Relaxed structures: YInSe2

In YInSe2, a fraction x of the Se atoms was replaced by S. Every composition used one cell of 12 atoms with 6 of these sites, and the atoms and the lattice relaxed.

YInSe2 (R3m), relaxed in PBEsol (our DFT code):
{"group": "R3m", "cell": {"a": 4.044, "c": 23.172}, "sites": [["In", "3a", 0, 0, 0.1686], ["Se", "3a", 0, 0, 0.4033], ["Se", "3a", 0, 0, 0.5964], ["Y", "3a", 0, 0, 0]]}

YInSe2 (R3m), relaxed in vdW-DF3-opt2 (Quantum ESPRESSO):
{"group": "R3m", "cell": {"a": 4.086, "c": 23.394}, "sites": [["In", "3a", 0, 0, 0.1689], ["Se", "3a", 0, 0, 0.402], ["Se", "3a", 0, 0, 0.5973], ["Y", "3a", 0, 0, 0]]}

YInSe2 (started in R3m), relaxed in HISS (our DFT code):
{"group": "Cm", "cell": {"a": 7.139, "b": 4.122, "c": 8.197, "beta": 106.88}, "sites": [["In", "2a", 0.3298, 0.5, 0.4899], ["Se", "2a", 0.0995, 0.5, 0.7987], ["Se", "2a", 0.4024, 0, 0.2069], ["Y", "2a", 0.0001, 0, 0.9999]]}

Y3In3Se5S (Cm), relaxed in r2SCAN (our DFT code):
{"group": "Cm", "cell": {"a": 7.102, "b": 12.298, "c": 8.179, "beta": 106.85}, "sites": [["In", "2a", 0.3432, 0.5, 0.5116], ["In", "4b", 0.3368, 0.1635, 0.5193], ["S", "2a", 0.0584, 0, 0.179], ["Se", "2a", 0.2665, 0, 0.7932], ["Se", "4b", 0.0686, 0.3338, 0.2036], ["Se", "4b", 0.261, 0.3316, 0.7862], ["Y", "2a", 0.1731, 0.5, 0.0023], ["Y", "4b", 0.1653, 0.1641, 0.0047]]}

Y3In3Se2S4 (P1), relaxed in vdW-DF3-opt2 (Quantum ESPRESSO):
12
Lattice="-5.9897 -3.4594 -0.0049 5.9863 -3.4534 0.009 2.0054 1.1487 7.6487" pbc="T T T"
Y -1.995 -3.46 0.021
S 2.009 -1.172 1.489
S -0.008 -4.631 1.551
Se 3.988 -4.581 1.685
In -4.023 -2.403 3.717
In 3.927 -2.202 3.696
In 0.081 -2.256 3.847
Se 0.013 -4.626 6.013
S -1.958 -1.162 6.139
S 1.979 -1.156 6.194
Y -3.918 -2.309 7.633
Y 3.939 -2.326 7.639

Y3In3Se2S4 (P1), relaxed in r2SCAN (our DFT code) (doubtful: this method may have relaxed the cell to another structure than the given one):
12
Lattice="-5.9967 -3.4697 -0.0762 5.9966 -3.4694 0.0336 2.0685 1.2042 8.1589" pbc="T T T"
Y -1.962 -3.488 0.106
S 0.034 -4.741 1.53
S 2.006 -1.192 1.534
Se 3.97 -4.581 1.742
In -4.168 -2.456 3.45
In 3.93 -2.202 3.562
In 0.114 -2.047 4.696
Se 0.104 -4.524 6.472
S -1.803 -1.132 6.662
S 2.028 -1.147 6.726
Y -3.852 -2.284 8.001
Y 4.047 -2.28 8.109

Y3In3SeS5 (Cm), relaxed in r2SCAN (our DFT code) (doubtful: this method may have relaxed the cell to another structure than the given one):
{"group": "Cm", "cell": {"a": 6.87, "b": 11.942, "c": 8.404, "beta": 106.03}, "sites": [["In", "2a", 0.4798, 0, 0.4101], ["In", "4b", 0.0056, 0.1785, 0.5563], ["S", "2a", 0.0664, 0, 0.1873], ["S", "4b", 0.064, 0.3417, 0.1805], ["S", "4b", 0.2762, 0.3272, 0.8105], ["Se", "2a", 0.2504, 0, 0.7851], ["Y", "2a", 0.1697, 0.5, 0.9849], ["Y", "4b", 0.1688, 0.1691, 0.012]]}

YInS2 (R3m), relaxed in PBEsol (our DFT code):
{"group": "R3m", "cell": {"a": 3.904, "c": 22.399}, "sites": [["In", "3a", 0, 0, 0.8303], ["S", "3a", 0, 0, 0.402], ["S", "3a", 0, 0, 0.5995], ["Y", "3a", 0, 0, 0.9998]]}

YInS2 (R3m), relaxed in vdW-DF3-opt2 (Quantum ESPRESSO):
{"group": "R3m", "cell": {"a": 3.945, "c": 22.639}, "sites": [["In", "3a", 0, 0, 0.8301], ["S", "3a", 0, 0, 0.4015], ["S", "3a", 0, 0, 0.6003], ["Y", "3a", 0, 0, 0.9999]]}

YInS2 (R3m), relaxed in r2SCAN (our DFT code):
{"group": "R3m", "cell": {"a": 3.975, "c": 22.821}, "sites": [["In", "3a", 0, 0, 0.1727], ["S", "3a", 0, 0, 0.3973], ["S", "3a", 0, 0, 0.5979], ["Y", "3a", 0, 0, 0.0003]]}

YInS2 (started in R3m), relaxed in HISS (our DFT code):
{"group": "Cm", "cell": {"a": 6.878, "b": 3.971, "c": 7.942, "beta": 106.78}, "sites": [["In", "2a", 0.3275, 0.5, 0.4831], ["S", "2a", 0.103, 0.5, 0.809], ["S", "2a", 0.4014, 0, 0.2041], ["Y", "2a", 0.4998, 0.5, 0.9991]]}
